Relaxed structures: NaAg2SbBr6

One point defect at a time was put into NaAg2SbBr6: Br vacancy (site 1 of 2); Ag vacancy (site 1 of 2); Ag vacancy (site 2 of 2). The perfect cell has 30 atoms. Its lattice was held, and the atoms relaxed.

NaAg2SbBr6 (R3), relaxed in r2SCAN:
{"group": "R3", "cell": {"a": 7.243, "c": 19.634}, "sites": [["Ag", "3a", 0, 0, 0.2944], ["Ag", "3a", 0, 0, 0.8086], ["Br", "9b", 0.0164, 0.7042, 0.4013], ["Br", "9b", 0.0169, 0.343, 0.5664], ["Na", "3a", 0, 0, 0.9984], ["Sb", "3a", 0, 0, 0.4886]]}

NaAg2SbBr6 (R3), relaxed in PBEsol:
{"group": "R3", "cell": {"a": 7.16, "c": 19.359}, "sites": [["Ag", "3a", 0, 0, 0.2968], ["Ag", "3a", 0, 0, 0.8108], ["Br", "9b", 0.0128, 0.3461, 0.5654], ["Br", "9b", 0.0161, 0.6389, 0.0665], ["Na", "3a", 0, 0, 0.0006], ["Sb", "3a", 0, 0, 0.4892]]}

NaAg2SbBr6 (R3), relaxed in r2SCAN+D3(BJ)-ATM:
{"group": "R3", "cell": {"a": 7.195, "c": 19.485}, "sites": [["Ag", "3a", 0, 0, 0.192], ["Ag", "3a", 0, 0, 0.7047], ["Br", "9b", 0.0076, 0.324, 0.0999], ["Br", "9b", 0.0338, 0.6809, 0.2658], ["Na", "3a", 0, 0, 0.0018], ["Sb", "3a", 0, 0, 0.5112]]}

A neutral Br vacancy (site 1 of 2) in NaAg2SbBr6 (R3), 30-atom cell, spin-polarized, relaxed in r2SCAN:
29
Lattice="-7.2433 0 0 3.6216 -6.2729 0 0 0 19.6335" pbc="T T T"
Na -3.623 -6.22 0.022
Br -5.809 -2.124 1.288
Br -2.623 -0.023 1.26
Br -2.407 -3.876 1.355
Ag 0.055 -4.042 2.797
Sb -3.543 -1.944 3.07
Br -1.075 -6.063 4.536
Br -1.153 -1.89 4.477
Br -4.887 -3.982 4.587
Ag -3.488 -5.903 6.002
Na -0.026 -3.999 6.423
Br -6.162 -1.728 7.786
Br -2.431 -4.041 7.896
Br 1.449 -6.191 7.957
Ag -3.718 -2.072 9.085
Sb -0.194 -0.204 9.742
Br -4.8 -4.182 11.131
Br -4.656 -0.402 11.098
Ag 0.164 -4.68 12.479
Na -3.76 -2.278 13.148
Br -2.199 -4.468 14.289
Br 0.848 -2.357 14.298
Br -2.453 -0.051 14.574
Ag 0.031 -0.104 15.89
Sb -0.054 -4.27 16.146
Br 2.394 -4.301 17.581
Br -1.147 -2.162 17.652
Br -4.976 -0.025 17.657
Ag -3.648 -2.148 18.954

A neutral Br vacancy (site 1 of 2) in NaAg2SbBr6 (R3), 30-atom cell, spin-polarized, relaxed in PBEsol:
29
Lattice="-7.1597 0 0 3.5798 -6.2005 0 0 0 19.3586" pbc="T T T"
Na -3.6 -6.144 0.068
Br 0.904 -6.185 1.216
Br -2.339 -3.793 1.312
Br -5.748 -2.17 1.251
Ag 0.025 -3.988 2.822
Sb -3.536 -1.915 3.022
Br -1.14 -5.977 4.45
Br -1.122 -1.847 4.409
Br -4.851 -3.967 4.503
Ag -3.509 -5.879 5.905
Na -0.047 -3.962 6.378
Br -6.061 -1.671 7.661
Br 1.447 -6.142 7.834
Br -2.504 -3.986 7.758
Ag -3.661 -1.967 8.932
Sb -0.121 -0.129 9.63
Br -4.763 -4.063 10.93
Br -4.585 -0.356 10.945
Ag 0.246 -4.664 12.354
Na -3.691 -2.274 13
Br 0.775 -2.334 14.035
Br -2.163 -4.517 14.081
Br -2.352 -0.057 14.382
Ag 0.073 -0.145 15.726
Sb -0.039 -4.238 15.916
Br 2.418 -4.234 17.31
Br -1.146 -2.129 17.398
Br -4.894 -0.072 17.416
Ag -3.589 -2.138 18.708

A neutral Br vacancy (site 1 of 2) in NaAg2SbBr6 (R3), 30-atom cell, spin-polarized, relaxed in r2SCAN+D3(BJ)-ATM:
29
Lattice="-7.1953 0 0 3.5977 -6.2313 0 0 0 19.4849" pbc="T T T"
Br -2.384 -3.888 1.337
Br -5.778 -2.11 1.278
Br -2.584 -0.019 1.251
Ag 0.054 -4.031 2.783
Sb -3.518 -1.951 3.052
Br -1.076 -6.057 4.521
Br -1.135 -1.898 4.469
Br -4.843 -3.97 4.569
Ag -3.47 -5.901 5.99
Na -0.026 -4.009 6.377
Br -6.135 -1.778 7.768
Br 1.414 -6.176 7.891
Br -2.392 -4.07 7.875
Ag -3.68 -2.081 9.022
Sb -0.22 -0.249 9.707
Br -4.779 -4.144 11.04
Br -4.659 -0.361 11.002
Ag 0.104 -4.56 12.355
Na -3.724 -2.227 13.012
Br -2.201 -4.392 14.157
Br 0.854 -2.293 14.16
Br -2.43 -0.024 14.426
Ag 0.039 -0.078 15.755
Sb -0.038 -4.218 16.007
Br 2.387 -4.248 17.439
Br -1.124 -2.121 17.529
Br -4.921 -0.004 17.517
Ag -3.606 -2.116 18.824
Na -3.596 -6.185 19.482

A neutral Ag vacancy (site 1 of 2) in NaAg2SbBr6 (R3), 30-atom cell, relaxed in r2SCAN:
29
Lattice="-7.2433 0 0 3.6216 -6.2729 0 0 0 19.6335" pbc="T T T"
Br -2.496 -4.009 1.328
Br -5.846 -2.107 1.328
Br -2.523 -0.157 1.328
Ag 0 -4.182 2.688
Sb -3.622 -2.091 3.061
Br -1.126 -6.196 4.536
Br 2.307 -4.15 4.536
Br -1.181 -2.2 4.536
Ag 0 0 5.837
Na 0 -4.182 6.529
Br -2.616 -4.31 7.878
Br -6.046 -1.852 7.878
Br -2.203 -0.111 7.878
Ag -3.622 -2.091 9.366
Sb 0 0 9.637
Br -4.72 -4.124 11.148
Br -1.312 -2.026 11.148
Br -4.833 -0.124 11.148
Ag 0 -4.182 12.375
Na -3.622 -2.091 13.259
Br 1.244 -5.958 14.466
Br -2.16 -4.371 14.466
Br 0.916 -2.217 14.466
Sb 0 -4.182 16.067
Br -1.049 -6.243 17.642
Br 2.309 -4.06 17.642
Br -1.261 -2.243 17.642
Ag -3.622 -2.091 19.038
Na 0 0 19.144

A neutral Ag vacancy (site 1 of 2) in NaAg2SbBr6 (R3), 30-atom cell, relaxed in PBEsol:
29
Lattice="-7.1597 0 0 3.5798 -6.2005 0 0 0 19.3586" pbc="T T T"
Br -2.362 -3.87 1.316
Br -5.751 -2.219 1.316
Br -2.627 -0.111 1.316
Ag 0 -4.134 2.787
Sb -3.58 -2.067 3.016
Br -1.195 -6.075 4.463
Br 2.279 -4.198 4.463
Br -1.084 -2.128 4.463
Ag 0 0 5.842
Na 0 -4.134 6.494
Br -2.692 -4.207 7.714
Br -5.877 -1.765 7.714
Br -2.17 -0.228 7.714
Ag -3.58 -2.067 9.313
Sb 0 0 9.514
Br -4.765 -4.051 10.903
Br -1.269 -2.101 10.903
Br -4.706 -0.048 10.903
Ag 0 -4.134 12.388
Na -3.58 -2.067 13.211
Br 1.294 -5.879 14.172
Br -2.159 -4.381 14.172
Br 0.865 -2.14 14.172
Sb 0 -4.134 15.876
Br -4.791 -4.061 17.389
Br -1.247 -2.119 17.389
Br -4.701 -0.021 17.389
Ag -3.58 -2.067 18.723
Na 0 0 18.929

A neutral Ag vacancy (site 1 of 2) in NaAg2SbBr6 (R3), 30-atom cell, relaxed in r2SCAN+D3(BJ)-ATM:
29
Lattice="-7.1953 0 0 3.5977 -6.2313 0 0 0 19.4849" pbc="T T T"
Br -2.49 -4.019 1.311
Br -5.833 -2.065 1.311
Br -2.47 -0.147 1.311
Ag 0 -4.154 2.63
Sb -3.598 -2.077 3.042
Br -1.114 -6.158 4.507
Br 2.293 -4.117 4.507
Br -1.179 -2.188 4.507
Ag 0 0 5.803
Na 0 -4.154 6.472
Br -2.578 -4.273 7.81
Br -6.009 -1.862 7.81
Br -2.206 -0.096 7.81
Ag -3.598 -2.077 9.279
Sb 0 0 9.571
Br -4.68 -4.094 11.077
Br -1.309 -2.006 11.077
Br -4.803 -0.131 11.077
Ag 0 -4.154 12.285
Na -3.598 -2.077 13.181
Br 1.262 -5.927 14.353
Br -2.166 -4.361 14.353
Br 0.904 -2.175 14.353
Sb 0 -4.154 15.945
Br -1.046 -6.207 17.506
Br 2.301 -4.034 17.506
Br -1.254 -2.222 17.506
Ag -3.598 -2.077 18.915
Na 0 0 19.001

A neutral Ag vacancy (site 2 of 2) in NaAg2SbBr6 (R3), 30-atom cell, spin-polarized, relaxed in r2SCAN:
29
Lattice="-7.2433 0 0 3.6216 -6.2729 0 0 0 19.6335" pbc="T T T"
Na 0 0 0.022
Br -2.339 -3.952 1.215
Br -5.875 -2.271 1.215
Br -2.651 -0.049 1.215
Ag 0 -4.182 2.802
Sb -3.622 -2.091 3.155
Br -1.042 -6.26 4.525
Br 2.321 -4.045 4.525
Br -1.279 -2.241 4.525
Na 0 -4.182 6.54
Br -2.649 -4.285 7.907
Br -6.008 -1.837 7.907
Br -2.209 -0.151 7.907
Ag -3.622 -2.091 9.439
Sb 0 0 9.457
Br -4.777 -4.089 11.145
Br -1.314 -2.092 11.145
Br -4.775 -0.092 11.145
Ag 0 -4.182 12.325
Na -3.622 -2.091 13.037
Br 1.234 -5.978 14.429
Br -2.172 -4.352 14.429
Br 0.938 -2.215 14.429
Ag 0 0 15.953
Sb 0 -4.182 16.159
Br -4.721 -4.212 17.592
Br -1.235 -1.983 17.592
Br -4.908 -0.078 17.592
Ag -3.622 -2.091 19.124

A neutral Ag vacancy (site 2 of 2) in NaAg2SbBr6 (R3), 30-atom cell, spin-polarized, relaxed in PBEsol:
29
Lattice="-7.1597 0 0 3.5798 -6.2005 0 0 0 19.3586" pbc="T T T"
Na 0 0 0.093
Br -2.259 -3.857 1.18
Br -5.791 -2.316 1.18
Br -2.69 -0.027 1.18
Ag 0 -4.134 2.835
Sb -3.58 -2.067 3.078
Br -1.066 -6.163 4.444
Br 2.291 -4.042 4.444
Br -1.225 -2.196 4.444
Na 0 -4.134 6.49
Br -2.673 -4.205 7.786
Br -5.885 -1.783 7.786
Br -2.181 -0.212 7.786
Ag -3.58 -2.067 9.31
Sb 0 0 9.364
Br -4.76 -4.02 10.972
Br -1.298 -2.112 10.972
Br -4.681 -0.068 10.972
Ag 0 -4.134 12.213
Na -3.58 -2.067 12.885
Br 1.272 -5.873 14.202
Br -2.143 -4.366 14.202
Br 0.87 -2.162 14.202
Ag 0 0 15.746
Sb 0 -4.134 15.953
Br -4.639 -4.154 17.332
Br -1.243 -1.94 17.332
Br -4.858 -0.106 17.332
Ag -3.58 -2.067 18.844

A neutral Ag vacancy (site 2 of 2) in NaAg2SbBr6 (R3), 30-atom cell, spin-polarized, relaxed in r2SCAN+D3(BJ)-ATM:
29
Lattice="-7.1953 0 0 3.5977 -6.2313 0 0 0 19.4849" pbc="T T T"
Na 0 0 0.027
Br -2.319 -3.938 1.222
Br -5.849 -2.254 1.222
Br -2.626 -0.039 1.222
Ag 0 -4.154 2.818
Sb -3.598 -2.077 3.154
Br -1.08 -6.222 4.516
Br 2.331 -4.056 4.516
Br -1.251 -2.184 4.516
Na 0 -4.154 6.478
Br -2.617 -4.247 7.814
Br -5.967 -1.841 7.814
Br -2.209 -0.143 7.814
Ag -3.598 -2.077 9.34
Sb 0 0 9.367
Br -4.741 -4.072 11.052
Br -1.299 -2.07 11.052
Br -4.754 -0.09 11.052
Ag 0 -4.154 12.239
Na -3.598 -2.077 12.928
Br 1.223 -5.962 14.306
Br -2.177 -4.31 14.306
Br 0.954 -2.191 14.306
Ag 0 0 15.82
Sb 0 -4.154 16.038
Br -4.696 -4.184 17.471
Br -1.224 -1.975 17.471
Br -4.873 -0.072 17.471
Ag -3.598 -2.077 18.994
